Hexagonal LiGa2 from first principles

This crystal was derived from CaSi2 (R-3m) by replacing Si by Ga, then relaxing it anew from a structure of space group P6/mmm, then replacing Ca by Li.

Method
PBEsol: plane-wave DFT (VASP), gave the structure
PET-MAD-S 1.6: machine-learned potential, relaxed for itself

Computing times, on virtual CPUs of a shared server
Method | k-points | One run
PBEsol (VASP) | 9×9×9 | not given
MS2 (GPAW) | 9×9×9 | 48 s on 2 CPUs
PET-MAD-S 1.6 | n/a | under 1 s on 1 CPU
One run is the wall time to compute the 3-atom cell from scratch, at fixed geometry with those k-points, plus any analysis of its bands, orbitals and charges, which differs between methods.

The cell's proportions changed by 29% as it relaxed. The density of states is a broadened average over interpolated bands, and can be 20% or more from the value at the Fermi level itself. The Fermi velocity is from interpolated bands, which at times puts it 10 to 20% too low.

Properties
Formation energy (eV/atom): PBEsol gives −0.251, PET-MAD-S 1.6 gives −0.296
Volume per atom (Å³): PBEsol gives 16.35, PET-MAD-S 1.6 gives 16.72
Bulk modulus (GPa): PBEsol gives 52, PET-MAD-S 1.6 gives 49
Density of states at E_F (states/eV per atom): PBEsol gives 0.34
Shear modulus (GPa): PBEsol gives 18, PET-MAD-S 1.6 gives 27
Debye temperature from elasticity (K): PBEsol gives 254, PET-MAD-S 1.6 gives 306
Highest phonon at Γ (cm⁻¹): PBEsol gives 264, PET-MAD-S 1.6 gives 269
Mean Fermi velocity (10⁵ m/s): PBEsol gives 9.1

It has no band gap in PBEsol, and the states at the Fermi level are mainly Ga p and Ga s.

Stability
At 0 K, PBEsol finds no imaginary vibration at the zone centre, though PET-MAD-S 1.6 finds it unstable, with imaginary vibration in a supercell of 48 atoms (down to 41i cm⁻¹).

Structure
The crystal is hexagonal (P6/mmm). Its primitive cell in POSCAR format:
LiGa2
1.0
4.3388 0 0
-2.1694 3.7575 0
0 0 3.008
Ga Li
2 1
Direct
0.3333 0.6667 0.5
0.6667 0.3333 0.5
0 0 0